Relaxed structures: Ga3AsSb2

In Ga3AsSb2, one Ga atom in 15 (next to 2 As and 2 Sb) was replaced by Si or Ge. All runs used one cell of 30 atoms, in which the atoms and the lattice relaxed.

Ga3AsSb2 (Imm2), relaxed in PBEsol (GPAW):
{"group": "Imm2", "cell": {"a": 4.222, "b": 12.679, "c": 5.973}, "sites": [["As", "2b", 0, 0.5, 0.7487], ["Ga", "2a", 0, 0, 0.0202], ["Ga", "4d", 0, 0.3417, 0.9894], ["Sb", "4d", 0, 0.1656, 0.7513]]}

Ga3AsSb2 (Imm2), relaxed in MS2 (GPAW):
{"group": "Imm2", "cell": {"a": 4.22, "b": 12.661, "c": 5.964}, "sites": [["As", "2b", 0, 0.5, 0.7487], ["Ga", "2a", 0, 0, 0.0203], ["Ga", "4d", 0, 0.3417, 0.9896], ["Sb", "4d", 0, 0.1656, 0.7509]]}

Si substituting for Ga (next to 2 As and 2 Sb) in Ga3AsSb2 (Imm2), 1 in 15, relaxed in PBEsol (GPAW):
30
Lattice="-6.3836 6.3327 -2.9711 6.3836 6.3327 2.9711 8.5133 0 -5.9461" pbc="T T T"
Ga 4.26 4.346 -5.881
Ga 8.52 4.336 -5.906
Ga 4.26 8.319 -5.881
Ga 8.52 8.329 -5.906
Sb 4.221 2.096 -4.463
Sb 8.511 2.066 -4.488
Sb 4.221 10.569 -4.463
Sb 8.511 10.599 -4.488
As -4.297 6.333 -4.411
As -0.012 6.333 -4.445
As 4.259 6.333 -4.43
As 8.517 6.333 -4.445
Ga -2.131 6.333 -3.087
Ga 2.123 6.333 -3.115
Ga 6.394 6.333 -3.105
Ga 10.634 6.333 -3.097
Ga 2.106 2.028 -2.887
Ga 6.36 1.983 -2.936
Ga 2.106 10.637 -2.887
Ga 6.36 10.683 -2.936
Sb -2.13 4.235 -1.483
Sb 6.403 4.221 -1.512
Sb 2.15 4.261 -1.471
Sb -2.13 8.43 -1.483
Sb 2.15 8.404 -1.471
Sb 6.403 8.444 -1.512
Ga 4.296 4.318 0.061
Ga 4.296 8.347 0.061
As 4.304 6.333 1.53
Si 6.386 6.333 2.828

Si substituting for Ga (next to 2 As and 2 Sb) in Ga3AsSb2 (Imm2), 1 in 15, relaxed in MS2 (GPAW):
30
Lattice="-6.3746 6.3291 -2.9665 6.3746 6.3291 2.9665 8.5026 0 -5.9399" pbc="T T T"
Ga 4.255 4.342 -5.873
Ga 8.51 4.335 -5.899
Ga 4.255 8.316 -5.873
Ga 8.51 8.323 -5.899
Sb 4.214 2.093 -4.457
Sb 8.5 2.065 -4.485
Sb 4.214 10.565 -4.457
Sb 8.5 10.593 -4.485
As -4.306 6.329 -4.405
As -0.019 6.329 -4.44
As 4.254 6.329 -4.427
As 8.511 6.329 -4.44
Ga -2.138 6.329 -3.085
Ga 2.118 6.329 -3.115
Ga 6.389 6.329 -3.104
Ga 10.629 6.329 -3.096
Ga 2.101 2.03 -2.881
Ga 6.352 1.981 -2.934
Ga 2.101 10.629 -2.881
Ga 6.352 10.677 -2.934
Sb -2.128 4.235 -1.48
Sb 6.396 4.218 -1.513
Sb 2.149 4.262 -1.468
Sb -2.128 8.424 -1.48
Sb 2.149 8.396 -1.468
Sb 6.396 8.44 -1.513
Ga 4.295 4.313 0.061
Ga 4.295 8.345 0.061
As 4.313 6.329 1.526
Si 6.378 6.329 2.827

Ge substituting for Ga (next to 2 As and 2 Sb) in Ga3AsSb2 (Imm2), 1 in 15, relaxed in PBEsol (GPAW):
30
Lattice="-6.3989 6.3328 -2.9761 6.3989 6.3328 2.9761 8.5378 0 -5.9648" pbc="T T T"
Ga 4.287 4.342 -5.899
Ga 8.539 4.334 -5.922
Ga 4.287 8.324 -5.899
Ga 8.539 8.332 -5.922
Sb 4.258 2.1 -4.48
Sb 8.535 2.112 -4.455
As -4.204 6.333 -4.458
As 0.026 6.333 -4.458
As 8.511 6.333 -4.466
Sb 4.258 10.566 -4.48
Sb 8.535 10.554 -4.455
As 4.27 6.333 -4.447
Ga -2.083 6.333 -3.104
Ga 2.144 6.333 -3.112
Ga 6.396 6.333 -3.112
Ga 10.621 6.333 -3.111
Ga 2.136 2.018 -2.92
Ga 6.384 2 -2.923
Ga 2.136 10.648 -2.92
Ga 6.384 10.666 -2.923
Sb -2.132 4.236 -1.493
Sb 2.139 4.243 -1.488
Sb 6.404 4.239 -1.494
Sb -2.132 8.43 -1.493
Sb 2.139 8.423 -1.488
Sb 6.404 8.427 -1.494
Ga 4.271 4.324 0.055
Ga 4.271 8.342 0.055
As 4.209 6.333 1.504
Ge 6.402 6.333 2.823

Ge substituting for Ga (next to 2 As and 2 Sb) in Ga3AsSb2 (Imm2), 1 in 15, relaxed in MS2 (GPAW):
30
Lattice="-6.4027 6.3209 -2.9713 6.4027 6.3209 2.9713 8.5411 0 -5.9513" pbc="T T T"
Ga 4.288 4.333 -5.889
Ga 8.542 4.322 -5.906
Ga 4.288 8.309 -5.889
Ga 8.542 8.32 -5.906
Sb 4.259 2.095 -4.468
As 0.033 6.321 -4.451
As 8.506 6.321 -4.456
Sb 4.259 10.547 -4.468
Sb 8.54 2.098 -4.447
As -4.197 6.321 -4.445
As 4.272 6.321 -4.44
Sb 8.54 10.544 -4.447
Ga -2.075 6.321 -3.104
Ga 2.149 6.321 -3.109
Ga 6.394 6.321 -3.106
Ga 10.615 6.321 -3.107
Ga 2.138 2.013 -2.911
Ga 6.389 1.998 -2.918
Ga 2.138 10.629 -2.911
Ga 6.389 10.644 -2.918
Sb -2.131 4.23 -1.489
Sb 2.139 4.236 -1.483
Sb 6.406 4.232 -1.484
Sb -2.131 8.412 -1.489
Sb 2.139 8.406 -1.483
Sb 6.406 8.409 -1.484
Ga 4.27 4.317 0.058
Ga 4.27 8.324 0.058
As 4.201 6.321 1.507
Ge 6.405 6.321 2.802
